Relaxed structures: NaLiNb2O6

In NaLiNb2O6, a fraction x of the Nb atoms was replaced by Ta. Every composition used one cell of 10 atoms with 2 of these sites, and the atoms and the lattice relaxed.

NaLiTaNbO6 (R3), relaxed in PBEsol (VASP):
{"group": "R3", "cell": {"a": 5.281, "c": 14.848}, "sites": [["Li", "3a", 0, 0, 0.6479], ["Na", "3a", 0, 0, 0.362], ["Nb", "3a", 0, 0, 0.852], ["O", "9b", 0.0165, 0.6082, 0.4229], ["O", "9b", 0.043, 0.3458, 0.9066], ["Ta", "3a", 0, 0, 0.1495]]}

NaLiTa2O6 (R3), relaxed in PBEsol (VASP):
{"group": "R3", "cell": {"a": 5.284, "c": 14.9}, "sites": [["Li", "3a", 0, 0, 0.3574], ["Na", "3a", 0, 0, 0.6381], ["O", "9b", 0.0125, 0.3749, 0.4262], ["O", "9b", 0.0729, 0.724, 0.9092], ["Ta", "3a", 0, 0, 0.15], ["Ta", "3a", 0, 0, 0.8484]]}
